HfWS4 (P2/m)

HfWS4 was derived from HfNbS4 (P2/m; itself made from HfS2 by substitution) by replacing Nb by W.

Structure relaxed by PBE+D3(BJ) in the program VASP.

Computing times, on virtual CPUs of a shared server
Method | k-points | One run
PBE+D3(BJ) (VASP) | 7×11×6 | 3 min on 1 CPU
r2SCAN+rVV10 (VASP) | 7×11×6 | 5.3 min on 2 CPUs
One run is the wall time to compute the 6-atom cell from scratch, at fixed geometry with those k-points, plus any analysis of its bands, orbitals and charges, which differs between methods.

A machine-learned potential finds that this structure, once disturbed, distorts and gains at least 34 meV per atom. The density of states is a broadened average over interpolated bands, and can be 20% or more from the value at the Fermi level itself. The formation energy's elemental references include the S8 molecule.

Property | PBE+D3(BJ)
Formation energy (eV/atom) | −1.102
Volume per atom (Å³) | 18.81
Density of states at E_F (states/eV per atom) | 0.48

It has no band gap in PBE+D3(BJ), and the states at the Fermi level are mainly W d and S p.

data_HfWS4
_symmetry_space_group_name_H-M 'P2/m'
_symmetry_Int_Tables_number 10
_cell_length_a 5.736
_cell_length_b 3.361
_cell_length_c 5.855
_cell_angle_alpha 90
_cell_angle_beta 90.24
_cell_angle_gamma 90
loop_
_atom_site_label
_atom_site_fract_x
_atom_site_fract_y
_atom_site_fract_z
S1 0.7365 0.5 0.1553
S2 0.2688 0 0.3231
W1 0 0 0
Hf1 0 0.5 0.5